Relaxed structures: PbS

In PbS, every S atom was replaced by Se or Te. Each began in the structure of PbS, and the atoms and the lattice relaxed within its symmetry.

PbSe (Fm-3m), relaxed in MS2 (GPAW):
{"group": "Fm-3m", "cell": {"a": 6.122}, "sites": [["Pb", "4a", 0, 0, 0], ["Se", "4b", 0, 0, 0.5]]}

PbSe (Fm-3m), held on the lattice of PbS, relaxed in r2SCAN (VASP):
{"group": "Fm-3m", "cell": {"a": 5.975}, "sites": [["Pb", "4b", 0, 0, 0.5], ["Se", "4a", 0, 0, 0]]}

PbSe (Fm-3m), held on the lattice of PbS, relaxed in MS2 (GPAW):
{"group": "Fm-3m", "cell": {"a": 5.938}, "sites": [["Pb", "4a", 0, 0, 0], ["Se", "4b", 0, 0, 0.5]]}
